Relaxed structures: BaZn2As2

The outermost plane of As on both faces of a (101) film of BaZn2As2 was replaced by P or Bi. The film has 15 atoms in its cell. They relaxed, at the in-plane lattice that an earlier step gave it.

A (101) film of BaZn2As2, about 12 Å thick (on the ordered crystal's own axes), relaxed in PBEsol (GPAW):
15
Lattice="4.0817 0 0 -2.0408 6.9676 0 0 0 23.6585" pbc="T T F"
As 0 5.884 6.488
Zn 2.041 4.761 7.092
Ba 0 1.082 7.982
Zn 0 5.007 8.88
As 2.041 3.455 9.261
As 2.041 0.059 10.465
Zn 2.041 5.524 10.802
Ba 0 2.394 11.829
Zn 0 6.232 12.857
As 2.041 4.73 13.193
As 2.041 1.334 14.397
Zn 2.041 6.749 14.778
Ba 0 3.707 15.677
Zn 2.041 0.027 16.566
As 2.041 5.873 17.171

A (101) film of BaZn2As2, about 12 Å thick (on the ordered crystal's own axes), relaxed in PBE (CP2K):
15
Lattice="4.0817 0 0 -2.0408 6.9676 0 0 0 23.6585" pbc="T T F"
As 0 5.959 6.322
Zn 2.041 4.805 6.933
Ba 0 1.147 7.887
Zn 0 5.067 8.768
As 2.041 3.499 9.169
As 2.041 0.098 10.435
Zn 2.041 5.533 10.803
Ba 0 2.394 11.829
Zn 0 6.223 12.855
As 2.041 4.691 13.224
As 2.041 1.29 14.49
Zn 2.041 6.69 14.891
Ba 0 3.642 15.771
Zn 0 6.951 16.726
As 2.041 5.797 17.337

A (101) film of BaZn2As2, about 12 Å thick (on the ordered crystal's own axes), with P for the outermost As, relaxed in PBEsol (GPAW):
15
Lattice="4.0817 0 0 -2.0408 6.9676 0 0 0 23.6595" pbc="T T F"
P 0 5.906 6.646
Zn 2.041 4.84 7.054
Ba 0 1.081 7.98
Zn 0 5.013 8.901
As 2.041 3.469 9.223
As 2.041 0.067 10.481
Zn 2.041 5.523 10.795
Ba 0 2.394 11.83
Zn 0 6.234 12.864
As 2.041 4.722 13.178
As 2.041 1.319 14.436
Zn 2.041 6.743 14.758
Ba 0 3.708 15.679
Zn 0 6.917 16.605
P 2.041 5.851 17.014

A (101) film of BaZn2As2, about 12 Å thick (on the ordered crystal's own axes), with P for the outermost As, relaxed in PBE (CP2K):
15
Lattice="4.0817 0 0 -2.0408 6.9676 0 0 0 23.6595" pbc="T T F"
P 0 5.902 6.507
Zn 2.041 4.809 6.915
Ba 0 1.089 7.882
Zn 0 5.013 8.807
As 2.041 3.462 9.16
As 2.041 0.083 10.44
Zn 2.041 5.525 10.799
Ba 0 2.394 11.83
Zn 0 6.231 12.861
As 2.041 4.706 13.22
As 2.041 1.327 14.5
Zn 2.041 6.744 14.853
Ba 0 3.7 15.777
Zn 0 6.947 16.745
P 2.041 5.854 17.152

A (101) film of BaZn2As2, about 12 Å thick (on the ordered crystal's own axes), with Bi for the outermost As, relaxed in PBEsol (GPAW):
15
Lattice="4.0817 0 0 -2.0408 6.9676 0 0 0 23.6595" pbc="T T F"
Bi 0 5.764 6.006
Zn 2.041 4.566 7.164
Ba 0 1.12 8.009
Zn 0 5.002 8.815
As 2.041 3.457 9.349
As 2.041 0.048 10.411
Zn 2.041 5.556 10.834
Ba 0 2.394 11.83
Zn 0 6.2 12.825
As 2.041 4.741 13.249
As 2.041 1.332 14.31
Zn 2.041 6.754 14.844
Ba 0 3.669 15.65
Zn 2.041 0.223 16.495
Bi 2.041 5.993 17.654

A (101) film of BaZn2As2, about 12 Å thick (on the ordered crystal's own axes), with Bi for the outermost As, relaxed in PBE (CP2K):
15
Lattice="4.0817 0 0 -2.0408 6.9676 0 0 0 23.6595" pbc="T T F"
Bi 0 5.729 5.761
Zn 2.041 4.484 6.997
Ba 0 1.101 7.9
Zn 0 5.006 8.7
As 2.041 3.451 9.257
As 2.041 0.049 10.36
Zn 2.041 5.533 10.815
Ba 0 2.394 11.83
Zn 0 6.223 12.844
As 2.041 4.74 13.3
As 2.041 1.338 14.403
Zn 2.041 6.75 14.96
Ba 0 3.688 15.76
Zn 2.041 0.305 16.662
Bi 2.041 6.027 17.898
